Relaxed structures: Ir4SiGe

Shear strain was applied to Ir4SiGe between [100] and [001]. The strain is the decrease of the right angle between them, in hundredths of a radian. Indices refer to the conventional cell of the ordered crystal (Pmn21). Only the atoms relaxed in the strained cells.

Ir4SiGe (Pmn21), relaxed in HISS:
{"group": "Pmn2_1", "cell": {"a": 3.979, "b": 5.291, "c": 7.688}, "sites": [["Ge", "2a", 0, 0.9564, 0.1016], ["Ir", "2a", 0, 0.2807, 0.7032], ["Ir", "2a", 0, 0.4203, 0.0725], ["Ir", "2a", 0, 0.7726, 0.7967], ["Ir", "2a", 0, 0.9064, 0.4272], ["Si", "2a", 0, 0.4555, 0.3988]]}

Ir4SiGe (Pmn21), +1.8% shear strain between [100] and [001], relaxed in r2SCAN:
{"group": "Pc", "cell": {"a": 4.024, "b": 5.344, "c": 8.652, "beta": 116.68}, "sites": [["Ge", "2a", 0.3496, 0.0439, 0.6011], ["Ir", "2a", 0.0496, 0.2282, 0.298], ["Ir", "2a", 0.3239, 0.417, 0.0741], ["Ir", "2a", 0.6769, 0.0977, 0.9261], ["Ir", "2a", 0.9498, 0.2803, 0.7021], ["Si", "2a", 0.6502, 0.4547, 0.3986]]}

Ir4SiGe (Pmn21), +1.8% shear strain between [100] and [001], relaxed in PBEsol:
{"group": "Pc", "cell": {"a": 4.023, "b": 5.313, "c": 8.63, "beta": 116.75}, "sites": [["Ge", "2a", 0.3494, 0.047, 0.6007], ["Ir", "2a", 0.0473, 0.2268, 0.2959], ["Ir", "2a", 0.3235, 0.4172, 0.0736], ["Ir", "2a", 0.6774, 0.0977, 0.9265], ["Ir", "2a", 0.9521, 0.2807, 0.7042], ["Si", "2a", 0.6503, 0.4506, 0.399]]}

Ir4SiGe (Pmn21), +1.8% shear strain between [100] and [001], relaxed in HSE06:
{"group": "Pc", "cell": {"a": 4.003, "b": 5.314, "c": 8.629, "beta": 116.61}, "sites": [["Ge", "2a", 0.3499, 0.0442, 0.6013], ["Ir", "2a", 0.0482, 0.2275, 0.2968], ["Ir", "2a", 0.3229, 0.4194, 0.0731], ["Ir", "2a", 0.6777, 0.0955, 0.9268], ["Ir", "2a", 0.9509, 0.2806, 0.7032], ["Si", "2a", 0.6503, 0.4545, 0.3988]]}

Ir4SiGe (Pmn21), +1.8% shear strain between [100] and [001], relaxed in HISS:
{"group": "Pc", "cell": {"a": 3.98, "b": 5.291, "c": 8.593, "beta": 116.55}, "sites": [["Ge", "2a", 0.3502, 0.0435, 0.6017], ["Ir", "2a", 0.0483, 0.2273, 0.2967], ["Ir", "2a", 0.3223, 0.4204, 0.0725], ["Ir", "2a", 0.6781, 0.0935, 0.9272], ["Ir", "2a", 0.9508, 0.2807, 0.7032], ["Si", "2a", 0.6504, 0.4556, 0.3987]]}

Ir4SiGe (Pmn21), +3.6% shear strain between [100] and [001], relaxed in r2SCAN:
{"group": "Pc", "cell": {"a": 4.024, "b": 5.344, "c": 8.588, "beta": 115.86}, "sites": [["Ge", "2a", 0.3483, 0.0437, 0.6015], ["Ir", "2a", 0.0515, 0.2281, 0.2982], ["Ir", "2a", 0.3235, 0.4173, 0.0738], ["Ir", "2a", 0.678, 0.0973, 0.9264], ["Ir", "2a", 0.9471, 0.2804, 0.7019], ["Si", "2a", 0.6516, 0.4551, 0.3983]]}

Ir4SiGe (Pmn21), +3.6% shear strain between [100] and [001], relaxed in PBEsol:
{"group": "Pc", "cell": {"a": 4.023, "b": 5.313, "c": 8.566, "beta": 115.93}, "sites": [["Ge", "2a", 0.3483, 0.0467, 0.601], ["Ir", "2a", 0.0489, 0.2266, 0.2961], ["Ir", "2a", 0.3231, 0.4174, 0.0734], ["Ir", "2a", 0.6785, 0.0974, 0.9269], ["Ir", "2a", 0.9497, 0.281, 0.704], ["Si", "2a", 0.6514, 0.451, 0.3987]]}

Ir4SiGe (Pmn21), +3.6% shear strain between [100] and [001], relaxed in HSE06:
{"group": "Pc", "cell": {"a": 4.004, "b": 5.314, "c": 8.565, "beta": 115.79}, "sites": [["Ge", "2a", 0.3488, 0.0441, 0.6017], ["Ir", "2a", 0.05, 0.2273, 0.2969], ["Ir", "2a", 0.3224, 0.4196, 0.0728], ["Ir", "2a", 0.679, 0.0952, 0.9272], ["Ir", "2a", 0.9483, 0.2809, 0.703], ["Si", "2a", 0.6515, 0.4548, 0.3984]]}

Ir4SiGe (Pmn21), +3.6% shear strain between [100] and [001], relaxed in HISS:
{"group": "Pc", "cell": {"a": 3.98, "b": 5.291, "c": 8.53, "beta": 115.73}, "sites": [["Ge", "2a", 0.349, 0.0435, 0.602], ["Ir", "2a", 0.0501, 0.227, 0.2968], ["Ir", "2a", 0.3218, 0.4205, 0.0722], ["Ir", "2a", 0.6793, 0.0933, 0.9276], ["Ir", "2a", 0.9481, 0.2811, 0.703], ["Si", "2a", 0.6517, 0.4559, 0.3983]]}

Ir4SiGe (Pmn21), +5.4% shear strain between [100] and [001], relaxed in r2SCAN:
{"group": "Pc", "cell": {"a": 4.025, "b": 5.344, "c": 8.525, "beta": 115.03}, "sites": [["Ge", "2a", 0.3472, 0.0433, 0.6021], ["Ir", "2a", 0.0539, 0.2278, 0.2986], ["Ir", "2a", 0.3225, 0.4177, 0.0731], ["Ir", "2a", 0.6796, 0.0966, 0.9271], ["Ir", "2a", 0.9439, 0.2808, 0.7014], ["Si", "2a", 0.6528, 0.4556, 0.3976]]}

Ir4SiGe (Pmn21), +5.4% shear strain between [100] and [001], relaxed in PBEsol:
{"group": "Pc", "cell": {"a": 4.024, "b": 5.313, "c": 8.502, "beta": 115.11}, "sites": [["Ge", "2a", 0.3474, 0.0464, 0.6016], ["Ir", "2a", 0.051, 0.2263, 0.2964], ["Ir", "2a", 0.3223, 0.4179, 0.0728], ["Ir", "2a", 0.6801, 0.0967, 0.9276], ["Ir", "2a", 0.9468, 0.2814, 0.7036], ["Si", "2a", 0.6524, 0.4516, 0.398]]}

Ir4SiGe (Pmn21), +5.4% shear strain between [100] and [001], relaxed in HSE06:
{"group": "Pc", "cell": {"a": 4.004, "b": 5.314, "c": 8.502, "beta": 114.96}, "sites": [["Ge", "2a", 0.3478, 0.0439, 0.6023], ["Ir", "2a", 0.0524, 0.2268, 0.2972], ["Ir", "2a", 0.3213, 0.4199, 0.0721], ["Ir", "2a", 0.6807, 0.0947, 0.9279], ["Ir", "2a", 0.9452, 0.2814, 0.7027], ["Si", "2a", 0.6527, 0.4552, 0.3978]]}

Ir4SiGe (Pmn21), +5.4% shear strain between [100] and [001], relaxed in HISS:
{"group": "Pc", "cell": {"a": 3.981, "b": 5.291, "c": 8.467, "beta": 114.91}, "sites": [["Ge", "2a", 0.348, 0.0434, 0.6026], ["Ir", "2a", 0.0525, 0.2265, 0.2971], ["Ir", "2a", 0.3207, 0.4207, 0.0715], ["Ir", "2a", 0.681, 0.0929, 0.9283], ["Ir", "2a", 0.9449, 0.2817, 0.7027], ["Si", "2a", 0.6528, 0.4562, 0.3978]]}
